Relaxed structures: ScRhAs

Films of ScRhAs with (001) faces were cut to different thicknesses. Each has the bulk's composition, and bare surfaces. Indices refer to the conventional cell of the ordered crystal (Pnma). The in-plane lattice was held at the bulk's, and all atoms relaxed.

ScRhAs (Pnma), relaxed in PBEsol (VASP):
{"group": "Pnma", "cell": {"a": 6.478, "b": 3.973, "c": 7.483}, "sites": [["As", "4c", 0.2355, 0.75, 0.6212], ["Rh", "4c", 0.1513, 0.25, 0.4396], ["Sc", "4c", 0.0279, 0.25, 0.8153]]}

The (001) surface of ScRhAs (Pnma), 3.7 Å film, relaxed in r2SCAN (VASP):
6
Lattice="6.5485 0 0 0 3.9913 0 0 0 15.7638" pbc="T T F"
Sc 0.326 0.998 6.748
As 4.698 2.993 6.767
Rh 2.23 2.993 7.71
Rh 4.318 0.998 8.054
As 1.85 0.998 8.997
Sc 6.222 2.993 9.016

The (001) surface of ScRhAs (Pnma), 3.7 Å film, relaxed in PBEsol (VASP):
6
Lattice="6.4779 0 0 0 3.9729 0 0 0 15.7638" pbc="T T F"
As 4.635 2.98 6.749
Sc 0.357 0.993 6.764
Rh 2.217 2.98 7.721
Rh 4.26 0.993 8.043
As 1.843 0.993 9.015
Sc 6.121 2.98 9

The (001) surface of ScRhAs (Pnma), 7.5 Å film, relaxed in r2SCAN (VASP):
12
Lattice="6.5485 0 0 0 3.9913 0 0 0 19.5057" pbc="T T F"
Sc 0.141 0.998 6.654
As 4.727 2.993 6.847
Rh 2.28 2.993 7.547
Rh 4.353 0.998 8.358
As 1.788 0.998 8.792
Sc 6.356 2.993 9.194
Sc 3.082 2.993 10.312
As 5.063 0.998 10.713
Rh 1.078 0.998 11.148
Rh 5.555 2.993 11.959
As 1.453 2.993 12.659
Sc 3.415 0.998 12.851

The (001) surface of ScRhAs (Pnma), 7.5 Å film, relaxed in PBEsol (VASP):
12
Lattice="6.4779 0 0 0 3.9729 0 0 0 19.5057" pbc="T T F"
Sc 0.178 0.993 6.677
As 4.671 2.98 6.861
Rh 2.251 2.98 7.572
Rh 4.284 0.993 8.33
As 1.763 0.993 8.829
Sc 6.287 2.98 9.187
Sc 3.048 2.98 10.319
As 5.002 0.993 10.677
Rh 1.045 0.993 11.175
Rh 5.49 2.98 11.934
As 1.432 2.98 12.645
Sc 3.417 0.993 12.828

The (001) surface of ScRhAs (Pnma), 11.2 Å film, relaxed in r2SCAN (VASP):
18
Lattice="6.5485 0 0 0 3.9913 0 0 0 23.2476" pbc="T T F"
Sc 0.097 0.998 6.653
As 4.719 2.993 6.809
Rh 2.285 2.993 7.55
Rh 4.343 0.998 8.338
As 1.754 0.998 8.767
Sc 6.326 2.993 9.206
Sc 3.104 2.993 10.253
As 5.028 0.998 10.706
Rh 1.014 0.998 11.148
Rh 5.534 2.993 12.1
As 1.521 2.993 12.541
Sc 3.444 0.998 12.995
Sc 0.222 0.998 14.042
As 4.794 2.993 14.48
Rh 2.205 2.993 14.91
Rh 4.264 0.998 15.698
As 1.83 0.998 16.438
Sc 6.452 2.993 16.595

The (001) surface of ScRhAs (Pnma), 11.2 Å film, relaxed in PBEsol (VASP):
18
Lattice="6.4779 0 0 0 3.9729 0 0 0 23.2476" pbc="T T F"
Sc 0.154 0.993 6.681
As 4.687 2.98 6.847
Rh 2.265 2.98 7.58
Rh 4.283 0.993 8.321
As 1.749 0.993 8.813
Sc 6.273 2.98 9.222
Sc 3.071 2.98 10.285
As 4.967 0.993 10.693
Rh 0.995 0.993 11.166
Rh 5.483 2.98 12.081
As 1.511 2.98 12.555
Sc 3.407 0.993 12.963
Sc 0.205 0.993 14.026
As 4.729 2.98 14.435
Rh 2.195 2.98 14.927
Rh 4.213 0.993 15.667
As 1.791 0.993 16.4
Sc 6.324 2.98 16.566

The (001) surface of ScRhAs (Pnma), 15.0 Å film, relaxed in r2SCAN (VASP):
24
Lattice="6.5485 0 0 0 3.9913 0 0 0 26.9895" pbc="T T F"
Sc 0.128 0.998 6.626
As 4.749 2.993 6.781
Rh 2.306 2.993 7.536
Rh 4.355 0.998 8.299
As 1.763 0.998 8.752
Sc 6.33 2.993 9.191
Sc 3.1 2.993 10.248
As 5.018 0.998 10.684
Rh 1.007 0.998 11.131
Rh 5.543 2.993 12.073
As 1.531 2.993 12.521
Sc 3.459 0.998 13.001
Sc 0.185 0.998 13.989
As 4.806 2.993 14.468
Rh 2.269 2.993 14.917
Rh 4.282 0.998 15.859
As 1.744 0.998 16.305
Sc 6.374 2.993 16.741
Sc 3.056 2.993 17.799
As 5.038 0.998 18.238
Rh 1.081 0.998 18.69
Rh 5.58 2.993 19.453
As 1.475 2.993 20.209
Sc 3.402 0.998 20.363

The (001) surface of ScRhAs (Pnma), 15.0 Å film, relaxed in PBEsol (VASP):
24
Lattice="6.4779 0 0 0 3.9729 0 0 0 26.9895" pbc="T T F"
Sc 0.164 0.993 6.679
As 4.701 2.98 6.841
Rh 2.276 2.98 7.584
Rh 4.286 0.993 8.316
As 1.748 0.993 8.815
Sc 6.268 2.98 9.225
Sc 3.067 2.98 10.287
As 4.956 0.993 10.696
Rh 0.983 0.993 11.169
Rh 5.49 2.98 12.071
As 1.516 2.98 12.541
Sc 3.414 0.993 12.996
Sc 0.175 0.993 13.993
As 4.755 2.98 14.449
Rh 2.251 2.98 14.919
Rh 4.222 0.993 15.821
As 1.717 0.993 16.293
Sc 6.306 2.98 16.702
Sc 3.029 2.98 17.765
As 4.987 0.993 18.175
Rh 1.047 0.993 18.674
Rh 5.515 2.98 19.405
As 1.462 2.98 20.149
Sc 3.403 0.993 20.31
